Relaxed structures: Mg2HgZnS4

In Mg2HgZnS4, one Hg atom in 4 was replaced by Cd, In or Tl. All runs used one cell of 32 atoms, in which the atoms and the lattice relaxed.

Mg2HgZnS4 (P3m1), relaxed in r2SCAN+D3(BJ):
{"group": "P3m1", "cell": {"a": 3.973, "c": 13.061}, "sites": [["Hg", "1a", 0, 0, 0.24], ["Mg", "1b", "1/3", "2/3", 0.5069], ["Mg", "1c", "2/3", "1/3", 0.7549], ["S", "1a", 0, 0, 0.0468], ["S", "1b", "1/3", "2/3", 0.321], ["S", "1b", "1/3", "2/3", 0.8166], ["S", "1c", "2/3", "1/3", 0.5688], ["Zn", "1b", "1/3", "2/3", 0.9949]]}

Cd substituting for Hg in Mg2HgZnS4 (P3m1), 1 in 4, relaxed in r2SCAN:
{"group": "P3m1", "cell": {"a": 7.987, "c": 13.113}, "sites": [["Cd", "1a", 0, 0, 0.7575], ["Hg", "3d", 0.0002, 0.5001, 0.7596], ["Mg", "1b", "1/3", "2/3", 0.2449], ["Mg", "1c", "2/3", "1/3", 0.4929], ["Mg", "3d", 0.1668, 0.3337, 0.4937], ["Mg", "3d", 0.3332, 0.1666, 0.2452], ["S", "1a", 0, 0, 0.9512], ["S", "1b", "1/3", "2/3", 0.4314], ["S", "1c", "2/3", "1/3", 0.1836], ["S", "1c", "2/3", "1/3", 0.6791], ["S", "3d", 0, 0.5, 0.9531], ["S", "3d", 0.1657, 0.3313, 0.6799], ["S", "3d", 0.1666, 0.3332, 0.1833], ["S", "3d", 0.3331, 0.1665, 0.4315], ["Zn", "1c", "2/3", "1/3", 0.0052], ["Zn", "3d", 0.1661, 0.3322, 0.0051]]}

Cd substituting for Hg in Mg2HgZnS4 (P3m1), 1 in 4, relaxed in PBEsol:
{"group": "P3m1", "cell": {"a": 7.954, "c": 13.035}, "sites": [["Cd", "1a", 0, 0, 0.7583], ["Hg", "3d", 0.0003, 0.5001, 0.7593], ["Mg", "1b", "1/3", "2/3", 0.2446], ["Mg", "1c", "2/3", "1/3", 0.4938], ["Mg", "3d", 0.1667, 0.3335, 0.4946], ["Mg", "3d", 0.3332, 0.1666, 0.2446], ["S", "1a", 0, 0, 0.9512], ["S", "1b", "1/3", "2/3", 0.4319], ["S", "1c", "2/3", "1/3", 0.1824], ["S", "1c", "2/3", "1/3", 0.681], ["S", "3d", 0, 0.5, 0.9525], ["S", "3d", 0.1655, 0.331, 0.6818], ["S", "3d", 0.1667, 0.3333, 0.1823], ["S", "3d", 0.3331, 0.1665, 0.4318], ["Zn", "1c", "2/3", "1/3", 0.004], ["Zn", "3d", 0.1663, 0.3326, 0.0039]]}

Cd substituting for Hg in Mg2HgZnS4 (P3m1), 1 in 4, relaxed in r2SCAN+D3(BJ):
{"group": "P3m1", "cell": {"a": 7.941, "c": 13.054}, "sites": [["Cd", "1a", 0, 0, 0.7576], ["Hg", "3d", 0.0001, 0.5001, 0.7601], ["Mg", "1b", "1/3", "2/3", 0.2449], ["Mg", "1c", "2/3", "1/3", 0.4929], ["Mg", "3d", 0.1669, 0.3337, 0.4936], ["Mg", "3d", 0.3332, 0.1666, 0.2453], ["S", "1a", 0, 0, 0.9512], ["S", "1b", "1/3", "2/3", 0.4312], ["S", "1c", "2/3", "1/3", 0.1836], ["S", "1c", "2/3", "1/3", 0.6788], ["S", "3d", 0, 0.5, 0.9533], ["S", "3d", 0.1657, 0.3315, 0.6796], ["S", "3d", 0.1666, 0.3332, 0.1833], ["S", "3d", 0.3331, 0.1665, 0.4314], ["Zn", "1c", "2/3", "1/3", 0.0052], ["Zn", "3d", 0.1661, 0.3321, 0.005]]}

In substituting for Hg in Mg2HgZnS4 (P3m1), 1 in 4, relaxed in r2SCAN:
{"group": "P3m1", "cell": {"a": 8.01, "c": 13.201}, "sites": [["Hg", "3d", 0.5038, 0.0075, 0.7627], ["In", "1a", 0, 0, 0.7521], ["Mg", "1b", "1/3", "2/3", 0.245], ["Mg", "1c", "2/3", "1/3", 0.49], ["Mg", "3d", 0.1664, 0.3327, 0.4918], ["Mg", "3d", 0.3327, 0.1664, 0.2451], ["S", "1a", 0, 0, 0.9481], ["S", "1b", "1/3", "2/3", 0.4315], ["S", "1c", "2/3", "1/3", 0.1861], ["S", "1c", "2/3", "1/3", 0.6748], ["S", "3d", 0.1657, 0.3314, 0.6791], ["S", "3d", 0.1663, 0.3327, 0.1837], ["S", "3d", 0.3325, 0.1662, 0.4304], ["S", "3d", 0.5004, 0.0008, 0.9558], ["Zn", "1c", "2/3", "1/3", 0.0087], ["Zn", "3d", 0.1677, 0.3354, 0.0061]]}

In substituting for Hg in Mg2HgZnS4 (P3m1), 1 in 4, relaxed in PBEsol:
{"group": "P3m1", "cell": {"a": 7.989, "c": 13.084}, "sites": [["Hg", "3d", 0.5033, 0.0066, 0.7623], ["In", "1a", 0, 0, 0.7537], ["Mg", "1b", "1/3", "2/3", 0.2442], ["Mg", "1c", "2/3", "1/3", 0.4911], ["Mg", "3d", 0.1665, 0.3329, 0.4924], ["Mg", "3d", 0.3328, 0.1664, 0.2442], ["S", "1a", 0, 0, 0.9493], ["S", "1b", "1/3", "2/3", 0.432], ["S", "1c", "2/3", "1/3", 0.1846], ["S", "1c", "2/3", "1/3", 0.6779], ["S", "3d", 0.1665, 0.3329, 0.1826], ["S", "3d", 0.1665, 0.333, 0.6815], ["S", "3d", 0.3326, 0.1663, 0.4312], ["S", "3d", 0.5004, 0.0008, 0.9548], ["Zn", "1c", "2/3", "1/3", 0.0065], ["Zn", "3d", 0.1678, 0.3355, 0.0043]]}

In substituting for Hg in Mg2HgZnS4 (P3m1), 1 in 4, relaxed in r2SCAN+D3(BJ):
{"group": "P3m1", "cell": {"a": 7.962, "c": 13.146}, "sites": [["Hg", "3d", 0.5039, 0.0079, 0.7632], ["In", "1a", 0, 0, 0.7521], ["Mg", "1b", "1/3", "2/3", 0.2449], ["Mg", "1c", "2/3", "1/3", 0.4897], ["Mg", "3d", 0.1664, 0.3329, 0.4917], ["Mg", "3d", 0.3326, 0.1663, 0.2452], ["S", "1a", 0, 0, 0.9481], ["S", "1b", "1/3", "2/3", 0.4312], ["S", "1c", "2/3", "1/3", 0.1862], ["S", "1c", "2/3", "1/3", 0.6742], ["S", "3d", 0.166, 0.3321, 0.6788], ["S", "3d", 0.1663, 0.3326, 0.1836], ["S", "3d", 0.3323, 0.1662, 0.4303], ["S", "3d", 0.5004, 0.0008, 0.9561], ["Zn", "1c", "2/3", "1/3", 0.0088], ["Zn", "3d", 0.1675, 0.335, 0.006]]}

Tl substituting for Hg in Mg2HgZnS4 (P3m1), 1 in 4, spin-polarized, relaxed in r2SCAN:
{"group": "P3m1", "cell": {"a": 7.998, "c": 13.27}, "sites": [["Hg", "3d", 0.5, 0, 0.7622], ["Mg", "1b", "1/3", "2/3", 0.2441], ["Mg", "1c", "2/3", "1/3", 0.4953], ["Mg", "3d", 0.168, 0.3361, 0.4889], ["Mg", "3d", 0.3344, 0.1672, 0.2455], ["S", "1a", 0, 0, 0.9662], ["S", "1b", "1/3", "2/3", 0.4264], ["S", "1c", "2/3", "1/3", 0.1821], ["S", "1c", "2/3", "1/3", 0.681], ["S", "3d", 0.0009, 0.5005, 0.9534], ["S", "3d", 0.1671, 0.3342, 0.1852], ["S", "3d", 0.1744, 0.3488, 0.6728], ["S", "3d", 0.3348, 0.1674, 0.4304], ["Tl", "1a", 0, 0, 0.7568], ["Zn", "1c", "2/3", "1/3", 0.0055], ["Zn", "3d", 0.1667, 0.3335, 0.0091]]}

Tl substituting for Hg in Mg2HgZnS4 (P3m1), 1 in 4, spin-polarized, relaxed in PBEsol:
{"group": "P3m1", "cell": {"a": 7.972, "c": 13.178}, "sites": [["Hg", "3d", 0.5003, 0.0006, 0.7625], ["Mg", "1b", "1/3", "2/3", 0.2427], ["Mg", "1c", "2/3", "1/3", 0.4966], ["Mg", "3d", 0.1683, 0.3366, 0.4898], ["Mg", "3d", 0.3344, 0.1672, 0.2453], ["S", "1a", 0, 0, 0.9635], ["S", "1b", "1/3", "2/3", 0.4261], ["S", "1c", "2/3", "1/3", 0.1814], ["S", "1c", "2/3", "1/3", 0.6834], ["S", "3d", 0.0008, 0.5004, 0.9534], ["S", "3d", 0.1667, 0.3335, 0.1839], ["S", "3d", 0.1752, 0.3503, 0.675], ["S", "3d", 0.3348, 0.1674, 0.4312], ["Tl", "1a", 0, 0, 0.7555], ["Zn", "1c", "2/3", "1/3", 0.0047], ["Zn", "3d", 0.1666, 0.3333, 0.0076]]}

Tl substituting for Hg in Mg2HgZnS4 (P3m1), 1 in 4, spin-polarized, relaxed in r2SCAN+D3(BJ):
{"group": "P3m1", "cell": {"a": 7.951, "c": 13.214}, "sites": [["Hg", "3d", 0.0002, 0.5001, 0.7626], ["Mg", "1b", "1/3", "2/3", 0.2442], ["Mg", "1c", "2/3", "1/3", 0.4955], ["Mg", "3d", 0.168, 0.336, 0.4888], ["Mg", "3d", 0.3345, 0.1672, 0.2456], ["S", "1a", 0, 0, 0.9664], ["S", "1b", "1/3", "2/3", 0.4263], ["S", "1c", "2/3", "1/3", 0.1819], ["S", "1c", "2/3", "1/3", 0.6809], ["S", "3d", 0.001, 0.5005, 0.9535], ["S", "3d", 0.1671, 0.3342, 0.1852], ["S", "3d", 0.1743, 0.3487, 0.6724], ["S", "3d", 0.335, 0.1675, 0.4303], ["Tl", "1a", 0, 0, 0.7573], ["Zn", "1c", "2/3", "1/3", 0.0054], ["Zn", "3d", 0.1668, 0.3337, 0.009]]}
